Relaxed structures: Ag2AlGaS4

In Ag2AlGaS4, every Ag atom was replaced by Li, Na or Au. Each began in the structure of Ag2AlGaS4, and the atoms and the lattice relaxed within its symmetry.

Ag2AlGaS4 (I-4), relaxed in AM05 (VASP):
{"group": "I-4", "cell": {"a": 5.653, "c": 10.496}, "sites": [["Ag", "2a", 0, 0, 0], ["Ag", "2c", 0, 0.5, 0.25], ["Al", "2b", 0, 0, 0.5], ["Ga", "2d", 0, 0.5, 0.75], ["S", "8g", 0.2146, 0.2488, 0.624]]}

Ag2AlGaS4 (I-4), relaxed in r2SCAN+rVV10 (VASP):
{"group": "I-4", "cell": {"a": 5.72, "c": 10.295}, "sites": [["Ag", "2a", 0, 0, 0], ["Ag", "2d", 0, 0.5, 0.75], ["Al", "2c", 0, 0.5, 0.25], ["Ga", "2b", 0, 0, 0.5], ["S", "8g", 0.2091, 0.7484, 0.3738]]}

Ag2AlGaS4 (I-4), relaxed in OFR2 (VASP):
{"group": "I-4", "cell": {"a": 5.688, "c": 10.367}, "sites": [["Ag", "2a", 0, 0, 0], ["Ag", "2c", 0, 0.5, 0.25], ["Al", "2b", 0, 0, 0.5], ["Ga", "2d", 0, 0.5, 0.75], ["S", "8g", 0.2115, 0.2487, 0.6239]]}

Ag2AlGaS4 (I-4), relaxed in HSE06 (VASP):
{"group": "I-4", "cell": {"a": 5.753, "c": 10.406}, "sites": [["Ag", "2a", 0, 0, 0], ["Ag", "2d", 0, 0.5, 0.75], ["Al", "2c", 0, 0.5, 0.25], ["Ga", "2b", 0, 0, 0.5], ["S", "8g", 0.2063, 0.7483, 0.3738]]}

Na2AlGaS4 (I-4), relaxed in AM05 (VASP):
{"group": "I-4", "cell": {"a": 6.309, "c": 9.202}, "sites": [["Al", "2c", 0, 0.5, 0.25], ["Ga", "2b", 0, 0, 0.5], ["Na", "2a", 0, 0, 0], ["Na", "2d", 0, 0.5, 0.75], ["S", "8g", 0.1835, 0.7499, 0.3727]]}

Na2AlGaS4 (I-4), relaxed in r2SCAN+rVV10 (VASP):
{"group": "I-4", "cell": {"a": 6.312, "c": 8.866}, "sites": [["Al", "2d", 0, 0.5, 0.75], ["Ga", "2a", 0, 0, 0], ["Na", "2b", 0, 0, 0.5], ["Na", "2c", 0, 0.5, 0.25], ["S", "8g", 0.1874, 0.2507, 0.8725]]}

Na2AlGaS4 (I-4), relaxed in OFR2 (VASP):
{"group": "I-4", "cell": {"a": 6.291, "c": 8.94}, "sites": [["Al", "2b", 0, 0, 0.5], ["Ga", "2d", 0, 0.5, 0.75], ["Na", "2a", 0, 0, 0], ["Na", "2c", 0, 0.5, 0.25], ["S", "8g", 0.188, 0.2497, 0.6226]]}

Na2AlGaS4 (I-4), relaxed in HSE06 (VASP):
{"group": "I-4", "cell": {"a": 6.273, "c": 9.286}, "sites": [["Al", "2b", 0, 0, 0.5], ["Ga", "2d", 0, 0.5, 0.75], ["Na", "2a", 0, 0, 0], ["Na", "2c", 0, 0.5, 0.25], ["S", "8g", 0.1842, 0.249, 0.6229]]}

Au2AlGaS4 (I-4), unstable to distortion according to a learned potential, relaxed in PBEsol (our DFT code):
{"group": "I-4", "cell": {"a": 5.565, "c": 10.627}, "sites": [["Al", "2c", 0, 0.5, 0.25], ["Au", "2a", 0, 0, 0], ["Au", "2d", 0, 0.5, 0.75], ["Ga", "2b", 0, 0, 0.5], ["S", "8g", 0.221, 0.7485, 0.3741]]}

Au2AlGaS4 (I-4), unstable to distortion according to a learned potential, relaxed in AM05 (VASP):
{"group": "I-4", "cell": {"a": 5.57, "c": 10.649}, "sites": [["Al", "2b", 0, 0, 0.5], ["Au", "2a", 0, 0, 0], ["Au", "2c", 0, 0.5, 0.25], ["Ga", "2d", 0, 0.5, 0.75], ["S", "8g", 0.2208, 0.2486, 0.6242]]}

Au2AlGaS4 (I-4), unstable to distortion according to a learned potential, relaxed in r2SCAN+rVV10 (VASP):
{"group": "I-4", "cell": {"a": 5.613, "c": 10.516}, "sites": [["Al", "2c", 0, 0.5, 0.25], ["Au", "2a", 0, 0, 0], ["Au", "2d", 0, 0.5, 0.75], ["Ga", "2b", 0, 0, 0.5], ["S", "8g", 0.2153, 0.7481, 0.3739]]}

Au2AlGaS4 (I-4), unstable to distortion according to a learned potential, relaxed in OFR2 (VASP):
{"group": "I-4", "cell": {"a": 5.608, "c": 10.542}, "sites": [["Al", "2b", 0, 0, 0.5], ["Au", "2a", 0, 0, 0], ["Au", "2c", 0, 0.5, 0.25], ["Ga", "2d", 0, 0.5, 0.75], ["S", "8g", 0.2166, 0.2484, 0.6241]]}

Au2AlGaS4 (I-4), unstable to distortion according to a learned potential, relaxed in HSE06 (VASP):
{"group": "I-4", "cell": {"a": 5.634, "c": 10.602}, "sites": [["Al", "2b", 0, 0, 0.5], ["Au", "2a", 0, 0, 0], ["Au", "2c", 0, 0.5, 0.25], ["Ga", "2d", 0, 0.5, 0.75], ["S", "8g", 0.214, 0.2481, 0.6239]]}

Au2AlGaS4 (I-4), held on the lattice of Ag2AlGaS4, relaxed in r2SCAN (our DFT code):
{"group": "I-4", "cell": {"a": 5.745, "c": 10.36}, "sites": [["Al", "2c", 0, 0.5, 0.25], ["Au", "2a", 0, 0, 0], ["Au", "2d", 0, 0.5, 0.75], ["Ga", "2b", 0, 0, 0.5], ["S", "8g", 0.2134, 0.7483, 0.3739]]}

Au2AlGaS4 (I-4), held on the lattice of Ag2AlGaS4, relaxed in PBEsol (our DFT code):
{"group": "I-4", "cell": {"a": 5.641, "c": 10.466}, "sites": [["Al", "2b", 0, 0, 0.5], ["Au", "2a", 0, 0, 0], ["Au", "2c", 0, 0.5, 0.25], ["Ga", "2d", 0, 0.5, 0.75], ["S", "8g", 0.2206, 0.2485, 0.624]]}

Au2AlGaS4 (I-4), held on the lattice of Ag2AlGaS4, relaxed in AM05 (VASP):
{"group": "I-4", "cell": {"a": 5.653, "c": 10.496}, "sites": [["Al", "2b", 0, 0, 0.5], ["Au", "2a", 0, 0, 0], ["Au", "2c", 0, 0.5, 0.25], ["Ga", "2d", 0, 0.5, 0.75], ["S", "8g", 0.2203, 0.2486, 0.6241]]}

Au2AlGaS4 (I-4), held on the lattice of Ag2AlGaS4, relaxed in r2SCAN+rVV10 (VASP):
{"group": "I-4", "cell": {"a": 5.72, "c": 10.295}, "sites": [["Al", "2b", 0, 0, 0.5], ["Au", "2a", 0, 0, 0], ["Au", "2c", 0, 0.5, 0.25], ["Ga", "2d", 0, 0.5, 0.75], ["S", "8g", 0.2143, 0.2481, 0.6238]]}

Au2AlGaS4 (I-4), held on the lattice of Ag2AlGaS4, relaxed in OFR2 (VASP):
{"group": "I-4", "cell": {"a": 5.689, "c": 10.366}, "sites": [["Al", "2c", 0, 0.5, 0.25], ["Au", "2a", 0, 0, 0], ["Au", "2d", 0, 0.5, 0.75], ["Ga", "2b", 0, 0, 0.5], ["S", "8g", 0.216, 0.7484, 0.374]]}

Au2AlGaS4 (I-4), held on the lattice of Ag2AlGaS4, relaxed in HSE06 (VASP):
{"group": "I-4", "cell": {"a": 5.753, "c": 10.406}, "sites": [["Al", "2b", 0, 0, 0.5], ["Au", "2a", 0, 0, 0], ["Au", "2c", 0, 0.5, 0.25], ["Ga", "2d", 0, 0.5, 0.75], ["S", "8g", 0.2125, 0.2481, 0.6238]]}
